Relaxed structures: Cu2SiTe3

In Cu2SiTe3, every Cu atom was replaced by Li, Ag or Au. Each began in the structure of Cu2SiTe3, and the atoms and the lattice relaxed within its symmetry.

Cu2SiTe3 (Cm), relaxed in PBEsol (GPAW):
{"group": "Cm", "cell": {"a": 7.297, "b": 12.491, "c": 7.162, "beta": 109.77}, "sites": [["Cu", "2a", 0.2142, 0, 0.4677], ["Cu", "2a", 0.2336, 0.5, 0.9953], ["Cu", "4b", 0.2225, 0.3336, 0.4637], ["Si", "4b", 0.2329, 0.1657, 0.9982], ["Te", "2a", 0.3537, 0.5, 0.3662], ["Te", "2a", 0.359, 0, 0.8462], ["Te", "4b", 0.3444, 0.3348, 0.8439], ["Te", "4b", 0.3579, 0.1652, 0.3717]]}
